Crystal record: Zr5TiZn2In4 (I4/mmm)

Zr5TiZn2In4 was derived from Zr3ZnIn2 (P4/mmm) by replacing 16.7% of the Zr by Ti in an ordered pattern.

r2SCAN: meta-GGA DFT (our DFT code), gave the structure
PBEsol: plane-wave DFT (our DFT code), relaxed for itself
PET-OMat-S: machine-learned potential, relaxed for itself
LDA: plane-wave DFT (VASP), at the r2SCAN geometry

Computing times, on virtual CPUs of a shared AMD EPYC server
Method | k-points | One run
r2SCAN (our DFT code) | 7×7×7 | 89 s on 1 CPU
PBEsol (our DFT code) | 7×7×7 | 51 s on 1 CPU
LDA (VASP) | 7×7×7 | not given
r2SCAN+SOC (our DFT code) | 7×7×7 | 1.7 min on 2 CPUs
PET-OMat-S | n/a | under 1 s on 1 CPU
One run is the wall time to compute the 12-atom cell from scratch, at fixed geometry with those k-points, plus any analysis of its bands, orbitals and charges, which differs between methods.

The density of states is a broadened average over interpolated bands, and can be 20% or more from the value at the Fermi level itself.

data_Zr5TiZn2In4
_symmetry_space_group_name_H-M 'I4/mmm'
_symmetry_Int_Tables_number 139
_cell_length_a 4.37
_cell_length_b 4.37
_cell_length_c 25.422
_cell_angle_alpha 90
_cell_angle_beta 90
_cell_angle_gamma 90
loop_
_atom_site_label
_atom_site_fract_x
_atom_site_fract_y
_atom_site_fract_z
Zn1 0 0.5 0.25
Ti1 0 0 0
Zr1 0 0 0.5
Zr2 0 0 0.1763
Zr3 0 0 0.3251
In1 0 0.5 0.0851

Formation energy (eV/atom): r2SCAN gives −0.353, PBEsol gives −0.323, PET-OMat-S gives −0.272
Volume per atom (Å³): r2SCAN gives 20.23, PBEsol gives 19.61, PET-OMat-S gives 20.54
Bulk modulus (GPa): PBEsol gives 107, PET-OMat-S gives 92
Density of states within 0.4 eV of E_F (states/eV per atom): r2SCAN gives 0.72, PBEsol gives 0.76, LDA gives 0.80
Shear modulus (GPa): PBEsol gives 53, PET-OMat-S gives 38
Debye temperature from elasticity (K): PBEsol gives 322, PET-OMat-S gives 275

It has no band gap in r2SCAN, and the states at the Fermi level are mainly Zr d.

At 0 K, r2SCAN finds no imaginary vibration at the zone centre. Its r2SCAN energy of mixing from Zr3ZnIn2 and Ti3ZnIn2 in the P4/mmm structure is +8 meV/atom.